Crystal record: PbHfSb2S2 (P4mm)

PbHfSb2S2 was modelled from SrHfSb2Te2 (P4mm; itself made from LaSbTe by substitution) by replacing Te by S, then replacing Sr by Pb.

How was it computed?
Structure relaxed by r2SCAN in the program VASP. Relaxed separately: PBE (VASP) and the machine-learned potential PET-MAD-S 1.6.

Computing times, on virtual CPUs of a shared server
Method | k-points | One run
r2SCAN (VASP) | 8×8×4 | not given
r2SCAN (GPAW) | 8×8×4 | 96 s on 8 CPUs
PBE (VASP) | 8×8×4 | not given
LAK (VASP) | 8×8×4 | not given
HSE06 (VASP) | 5×5×2 | not given
PET-MAD-S 1.6 | n/a | under 1 s on 1 CPU
One run is the wall time to compute the 6-atom cell from scratch, at fixed geometry with those k-points, plus any analysis of its bands, orbitals and charges, which differs between methods.

A machine-learned potential finds that this structure, once disturbed, distorts and gains at least 53 meV per atom. The density of states is a broadened average over interpolated bands, and can be 20% or more from the value at the Fermi level itself. The formation energy's elemental references include the S8 molecule.

What does the calculation predict?
Property | Method and value
Formation energy (eV/atom) | r2SCAN gives −0.608, PBE gives −0.493, PET-MAD-S 1.6 gives −0.609
Volume per atom (Å³) | r2SCAN gives 24.57, PBE gives 24.87, PET-MAD-S 1.6 gives 24.55
Density of states at E_F (states/eV per atom) | r2SCAN gives 0.02, PBE gives 0.02

It has no band gap in r2SCAN. With 11×11×5 k-points in place of 8×8×4, r2SCAN gives a density of states at E_F of 0.05 states/eV per atom.

What is known of its stability?
At 0 K, PET-MAD-S 1.6 finds it unstable, with imaginary vibration at the zone centre (down to 74i cm⁻¹).

Where are the atoms?
Tetragonal, P4mm (No. 99), with a = 4.052 Å, c = 8.981 Å
Pb 1a (0, 0, 0.672)
Sb 2c (0, 1/2, 0.035)
S 1a (0, 0, 0.368), 1b (1/2, 1/2, 0.585)
Hf 1b (1/2, 1/2, 0.305)